Relaxed structures: CoAuPb4

Films of CoAuPb4 with (100) faces were cut to different thicknesses. Each has the bulk's composition, and bare surfaces. The in-plane lattice was held at the bulk's, and all atoms relaxed.

CoAuPb4 (I422), relaxed in LDA (VASP):
{"group": "I422", "cell": {"a": 6.892, "c": 5.617}, "sites": [["Au", "2a", 0, 0, 0], ["Co", "2b", 0, 0, 0.5], ["Pb", "8j", 0.1617, 0.3383, 0.75]]}

The (100) surface of CoAuPb4 (I422), 6.9 Å film, relaxed in LDA (VASP):
12
Lattice="5.6175 0 0 0 6.8923 0 0 0 18.6751" pbc="T T F"
Pb 4.589 1.587 6.659
Pb 1.028 5.305 6.659
Au 2.809 3.446 7.761
Co 0 3.446 8.112
Pb 1.484 1.079 8.484
Pb 4.133 5.814 8.484
Pb 4.293 2.368 10.191
Pb 1.324 4.525 10.191
Co 2.809 0 10.564
Au 0 0 10.914
Pb 1.78 1.859 12.016
Pb 3.837 5.034 12.016

The (100) surface of CoAuPb4 (I422), 10.3 Å film, relaxed in LDA (VASP):
18
Lattice="5.6175 0 0 0 6.8923 0 0 0 22.1212" pbc="T T F"
Pb 4.654 1.669 6.526
Pb 0.964 5.224 6.526
Au 2.809 3.446 7.728
Co 0 3.446 8.166
Pb 1.471 0.985 8.509
Pb 4.146 5.908 8.509
Pb 4.175 2.223 10.041
Pb 1.443 4.67 10.041
Au 0 0 11.061
Co 2.809 0 11.061
Pb 1.443 2.223 12.08
Pb 4.175 4.67 12.08
Pb 4.146 0.985 13.612
Pb 1.471 5.908 13.612
Co 0 3.446 13.956
Au 2.809 3.446 14.393
Pb 0.964 1.669 15.595
Pb 4.654 5.224 15.595

The (100) surface of CoAuPb4 (I422), 13.8 Å film, relaxed in LDA (VASP):
24
Lattice="5.6175 0 0 0 6.8923 0 0 0 25.5674" pbc="T T F"
Pb 4.642 1.596 6.462
Pb 0.976 5.296 6.462
Au 2.809 3.446 7.616
Co 0 3.446 8.009
Pb 1.469 1.041 8.396
Pb 4.149 5.851 8.396
Pb 4.286 2.263 9.959
Pb 1.331 4.629 9.959
Co 2.809 0 10.453
Au 0 0 11.074
Pb 1.783 2.051 11.962
Pb 3.835 4.842 11.962
Pb 4.592 1.396 13.606
Pb 1.026 5.497 13.606
Au 2.809 3.446 14.493
Co 0 3.446 15.114
Pb 1.477 1.183 15.608
Pb 4.14 5.709 15.608
Pb 4.277 2.405 17.172
Pb 1.34 4.487 17.172
Co 2.809 0 17.558
Au 0 0 17.951
Pb 1.833 1.85 19.105
Pb 3.785 5.043 19.105
